Relaxed structures: ZnSiN2

Biaxial strain was applied to ZnSiN2 in the (001) plane. Positive strain is tensile. Indices refer to the conventional cell of the ordered crystal (Pna21). The atoms and the rest of the lattice relaxed, so that the only stress is the imposed one.

ZnSiN2 (Pna21), relaxed in PBE+D3(BJ)+U (VASP):
{"group": "Pna2_1", "cell": {"a": 5.196, "b": 6.175, "c": 4.96}, "sites": [["N", "4a", 0.0596, 0.6034, 0.1424], ["N", "4a", 0.1034, 0.1475, 0.094], ["Si", "4a", 0.0747, 0.6252, 0.4939], ["Zn", "4a", 0.084, 0.1242, 0.4956]]}

ZnSiN2 (Pna21), relaxed in PBEsol+D3 (SIESTA):
{"group": "Pna2_1", "cell": {"a": 5.221, "b": 6.238, "c": 5.025}, "sites": [["N", "4a", 0.0577, 0.6012, 0.1465], ["N", "4a", 0.1064, 0.15, 0.0923], ["Si", "4a", 0.0723, 0.6249, 0.4941], ["Zn", "4a", 0.0821, 0.1241, 0.4932]]}

ZnSiN2 (Pna21), -0.5% biaxial strain in the (001) plane, relaxed in r2SCAN (VASP):
{"group": "Pna2_1", "cell": {"a": 5.211, "b": 6.226, "c": 5.036}, "sites": [["N", "4a", 0.0556, 0.5987, 0.1489], ["N", "4a", 0.1073, 0.1516, 0.0895], ["Si", "4a", 0.0728, 0.6249, 0.4936], ["Zn", "4a", 0.0833, 0.1248, 0.494]]}

ZnSiN2 (Pna21), -0.5% biaxial strain in the (001) plane, relaxed in PBEsol (GPAW):
{"group": "Pna2_1", "cell": {"a": 5.22, "b": 6.212, "c": 5.045}, "sites": [["N", "4a", 0.0576, 0.6011, 0.1471], ["N", "4a", 0.1052, 0.1493, 0.0921], ["Si", "4a", 0.0738, 0.6249, 0.4938], ["Zn", "4a", 0.0841, 0.1248, 0.4929]]}

ZnSiN2 (Pna21), -0.5% biaxial strain in the (001) plane, relaxed in PBE+D3(BJ)+U (VASP):
{"group": "Pna2_1", "cell": {"a": 5.17, "b": 6.144, "c": 4.971}, "sites": [["N", "4a", 0.0598, 0.6037, 0.1431], ["N", "4a", 0.1028, 0.147, 0.0945], ["Si", "4a", 0.0749, 0.625, 0.4937], ["Zn", "4a", 0.084, 0.1244, 0.4947]]}

ZnSiN2 (Pna21), -0.5% biaxial strain in the (001) plane, relaxed in PBEsol+D3 (SIESTA):
{"group": "Pna2_1", "cell": {"a": 5.195, "b": 6.207, "c": 5.036}, "sites": [["N", "4a", 0.0578, 0.6015, 0.1472], ["N", "4a", 0.1059, 0.1496, 0.0928], ["Si", "4a", 0.0724, 0.6247, 0.4938], ["Zn", "4a", 0.0821, 0.1241, 0.4922]]}

ZnSiN2 (Pna21), +0.5% biaxial strain in the (001) plane, relaxed in r2SCAN (VASP):
{"group": "Pna2_1", "cell": {"a": 5.263, "b": 6.289, "c": 5.014}, "sites": [["N", "4a", 0.055, 0.5983, 0.1476], ["N", "4a", 0.1085, 0.1526, 0.0886], ["Si", "4a", 0.0724, 0.6253, 0.494], ["Zn", "4a", 0.0839, 0.1241, 0.4958]]}

ZnSiN2 (Pna21), +0.5% biaxial strain in the (001) plane, relaxed in PBEsol (GPAW):
{"group": "Pna2_1", "cell": {"a": 5.272, "b": 6.274, "c": 5.02}, "sites": [["N", "4a", 0.0572, 0.6007, 0.1456], ["N", "4a", 0.1064, 0.1503, 0.0912], ["Si", "4a", 0.0734, 0.6253, 0.4943], ["Zn", "4a", 0.0841, 0.1243, 0.495]]}

ZnSiN2 (Pna21), +0.5% biaxial strain in the (001) plane, relaxed in PBE+D3(BJ)+U (VASP):
{"group": "Pna2_1", "cell": {"a": 5.222, "b": 6.206, "c": 4.949}, "sites": [["N", "4a", 0.0593, 0.6031, 0.1418], ["N", "4a", 0.104, 0.148, 0.0935], ["Si", "4a", 0.0745, 0.6254, 0.4942], ["Zn", "4a", 0.0841, 0.124, 0.4965]]}

ZnSiN2 (Pna21), +0.5% biaxial strain in the (001) plane, relaxed in PBEsol+D3 (SIESTA):
{"group": "Pna2_1", "cell": {"a": 5.247, "b": 6.269, "c": 5.012}, "sites": [["N", "4a", 0.0575, 0.601, 0.1456], ["N", "4a", 0.107, 0.1504, 0.0917], ["Si", "4a", 0.0721, 0.6251, 0.4943], ["Zn", "4a", 0.082, 0.1237, 0.4944]]}

ZnSiN2 (Pna21), +1% biaxial strain in the (001) plane, relaxed in r2SCAN (VASP):
{"group": "Pna2_1", "cell": {"a": 5.289, "b": 6.32, "c": 5.003}, "sites": [["N", "4a", 0.0547, 0.5981, 0.147], ["N", "4a", 0.1091, 0.1531, 0.0882], ["Si", "4a", 0.0721, 0.6255, 0.4943], ["Zn", "4a", 0.0842, 0.124, 0.4966]]}

ZnSiN2 (Pna21), +1% biaxial strain in the (001) plane, relaxed in PBEsol (GPAW):
{"group": "Pna2_1", "cell": {"a": 5.299, "b": 6.305, "c": 5.008}, "sites": [["N", "4a", 0.057, 0.6004, 0.1448], ["N", "4a", 0.107, 0.1508, 0.0907], ["Si", "4a", 0.0732, 0.6255, 0.4945], ["Zn", "4a", 0.0842, 0.124, 0.496]]}

ZnSiN2 (Pna21), +1% biaxial strain in the (001) plane, relaxed in PBE+D3(BJ)+U (VASP):
{"group": "Pna2_1", "cell": {"a": 5.248, "b": 6.237, "c": 4.939}, "sites": [["N", "4a", 0.0591, 0.6029, 0.1411], ["N", "4a", 0.1046, 0.1485, 0.0931], ["Si", "4a", 0.0743, 0.6255, 0.4944], ["Zn", "4a", 0.0842, 0.1238, 0.4974]]}

ZnSiN2 (Pna21), +1% biaxial strain in the (001) plane, relaxed in PBEsol+D3 (SIESTA):
{"group": "Pna2_1", "cell": {"a": 5.274, "b": 6.301, "c": 4.999}, "sites": [["N", "4a", 0.0573, 0.6009, 0.1447], ["N", "4a", 0.1076, 0.1509, 0.0913], ["Si", "4a", 0.0719, 0.6252, 0.4945], ["Zn", "4a", 0.082, 0.1231, 0.4955]]}

ZnSiN2 (Pna21), +1% biaxial strain in the (001) plane, other dimensions held, relaxed in r2SCAN (VASP):
{"group": "Pna2_1", "cell": {"a": 5.289, "b": 6.32, "c": 5.025}, "sites": [["N", "4a", 0.0547, 0.598, 0.1476], ["N", "4a", 0.1091, 0.153, 0.0882], ["Si", "4a", 0.0721, 0.6253, 0.4941], ["Zn", "4a", 0.0843, 0.1241, 0.4961]]}

ZnSiN2 (Pna21), +1% biaxial strain in the (001) plane, other dimensions held, relaxed in PBEsol (GPAW):
{"group": "Pna2_1", "cell": {"a": 5.299, "b": 6.305, "c": 5.033}, "sites": [["N", "4a", 0.0568, 0.6003, 0.1456], ["N", "4a", 0.107, 0.1507, 0.0907], ["Si", "4a", 0.0731, 0.6254, 0.4943], ["Zn", "4a", 0.0844, 0.1242, 0.4954]]}

ZnSiN2 (Pna21), +1% biaxial strain in the (001) plane, other dimensions held, relaxed in PBE+D3(BJ)+U (VASP):
{"group": "Pna2_1", "cell": {"a": 5.248, "b": 6.237, "c": 4.96}, "sites": [["N", "4a", 0.059, 0.6028, 0.1419], ["N", "4a", 0.1046, 0.1484, 0.093], ["Si", "4a", 0.0742, 0.6254, 0.4943], ["Zn", "4a", 0.0844, 0.124, 0.4968]]}

ZnSiN2 (Pna21), +1% biaxial strain in the (001) plane, other dimensions held, relaxed in PBEsol+D3 (SIESTA):
{"group": "Pna2_1", "cell": {"a": 5.274, "b": 6.301, "c": 5.024}, "sites": [["N", "4a", 0.0572, 0.6007, 0.1456], ["N", "4a", 0.1074, 0.1508, 0.0913], ["Si", "4a", 0.072, 0.6251, 0.4943], ["Zn", "4a", 0.0825, 0.1235, 0.4948]]}
